Tetragonal PdCo4Si10 from first principles

PdCo4Si10 was modelled from RuCo4Si10 (I4/mmm; itself made from CoSi2 by substitution) by replacing Ru by Pd.

Structure relaxed by PBE in the program VASP. Relaxed separately: the machine-learned potential MACE-MPA-0.

Computing times, on virtual CPUs of a shared server
Method | k-points | One run
PBE (VASP) | 9×9×9 | 3.1 min on 8 CPUs
MACE-MPA-0 | n/a | under 1 s on 1 CPU
One run is the wall time to compute the 15-atom cell from scratch, at fixed geometry with those k-points, plus any analysis of its bands, orbitals and charges, which differs between methods.

The density of states is a broadened average over interpolated bands, and can be 20% or more from the value at the Fermi level itself. The properties listed below are for a state with no moment on Co.

The crystal is tetragonal, I4/mmm (No. 139), with a = 3.786 Å, c = 28.108 Å. Its sites are Si 8g (0, 1/2, 0.1546), 8g (0, 1/2, 0.0594), 4d (0, 1/2, 1/4); Co 4e (0, 0, 0.3945), 4e (0, 0, 0.2020); Pd 2a (0, 0, 0).

At 0 K, MACE-MPA-0 finds no imaginary vibration in a supercell of 60 atoms.

Property | PBE | MACE-MPA-0
Formation energy (eV/atom) | −0.428 | −0.433
Volume per atom (Å³) | 13.43 | 13.54
Bulk modulus (GPa) | n/a | 176
Density of states within 0.4 eV of E_F (states/eV per atom) | 0.29 | n/a

It has no band gap in PBE, and the states at the Fermi level are mainly Co d and Si p.